Relaxed structures: CoF2

In CoF2, every Co atom was replaced by Fe, Cu or Zn. Each began in the structure of CoF2, and the atoms and the lattice relaxed within its symmetry.

CoF2 (P42/mnm), spin-polarized, relaxed in PBEsol (GPAW):
{"group": "P4_2/mnm", "cell": {"a": 4.622, "c": 3.195}, "sites": [["Co", "2a", 0, 0, 0], ["F", "4f", 0.1964, 0.8036, 0.5]]}

FeF2 (P42/mnm), spin-polarized, not the ground state, relaxed in PBEsol (GPAW):
{"group": "P4_2/mnm", "cell": {"a": 5.032, "c": 2.799}, "sites": [["F", "4f", 0.2162, 0.7838, 0.5], ["Fe", "2a", 0, 0, 0]]}

CuF2 (P42/mnm), unstable to distortion according to a learned potential, relaxed in PBEsol (GPAW):
{"group": "P4_2/mnm", "cell": {"a": 4.64, "c": 3.113}, "sites": [["Cu", "2a", 0, 0, 0], ["F", "4f", 0.2035, 0.7965, 0.5]]}

FeF2 (P42/mnm), held on the lattice of CoF2, spin-polarized, relaxed in PBEsol (GPAW):
{"group": "P4_2/mnm", "cell": {"a": 4.622, "c": 3.195}, "sites": [["F", "4f", 0.199, 0.801, 0.5], ["Fe", "2a", 0, 0, 0]]}
